Relaxed structures: MnTaSe2Te2

In MnTaSe2Te2, one Mn atom in 4 was replaced by Mg, Ni or Pb. All runs used one cell of 24 atoms, in which the atoms and the lattice relaxed.

MnTaSe2Te2 (P-6m2), spin-polarized, not the ground state, relaxed in rVV10:
{"group": "P-6m2", "cell": {"a": 3.571, "c": 13.23}, "sites": [["Mn", "1c", "1/3", "2/3", 0], ["Se", "2h", "1/3", "2/3", 0.3741], ["Ta", "1f", "2/3", "1/3", 0.5], ["Te", "2i", "2/3", "1/3", 0.1296]]}

Mg substituting for Mn in MnTaSe2Te2 (P-6m2), 1 in 4, spin-polarized, not the ground state, relaxed in rVV10:
{"group": "P-6m2", "cell": {"a": 7.129, "c": 13.506}, "sites": [["Mg", "1a", 0, 0, 0], ["Mn", "3j", 0.0326, 0.5163, 0], ["Se", "2g", 0, 0, 0.3804], ["Se", "6n", 0.5017, 0.0034, 0.3752], ["Ta", "1f", "2/3", "1/3", 0.5], ["Ta", "3k", 0.1732, 0.3463, 0.5], ["Te", "2i", "2/3", "1/3", 0.1146], ["Te", "6n", 0.1748, 0.3497, 0.139]]}

Ni substituting for Mn in MnTaSe2Te2 (P-6m2), 1 in 4, spin-polarized, not the ground state, relaxed in rVV10:
{"group": "P-6m2", "cell": {"a": 7.155, "c": 13.085}, "sites": [["Mn", "3j", 0.5045, 0.009, 0], ["Ni", "1a", 0, 0, 0], ["Se", "2g", 0, 0, 0.3686], ["Se", "6n", 0.0026, 0.5013, 0.3745], ["Ta", "1f", "2/3", "1/3", 0.5], ["Ta", "3k", 0.1604, 0.3209, 0.5], ["Te", "2i", "2/3", "1/3", 0.1342], ["Te", "6n", 0.1673, 0.3345, 0.1267]]}

Pb substituting for Mn in MnTaSe2Te2 (P-6m2), 1 in 4, spin-polarized, not the ground state, relaxed in rVV10:
{"group": "P-6m2", "cell": {"a": 7.24, "c": 13.483}, "sites": [["Mn", "3j", 0.0199, 0.5099, 0], ["Pb", "1a", 0, 0, 0], ["Se", "2g", 0, 0, 0.3725], ["Se", "6n", 0.0014, 0.5007, 0.3793], ["Ta", "1f", "2/3", "1/3", 0.5], ["Ta", "3k", 0.1595, 0.319, 0.5], ["Te", "2i", "2/3", "1/3", 0.1178], ["Te", "6n", 0.1869, 0.3738, 0.1434]]}
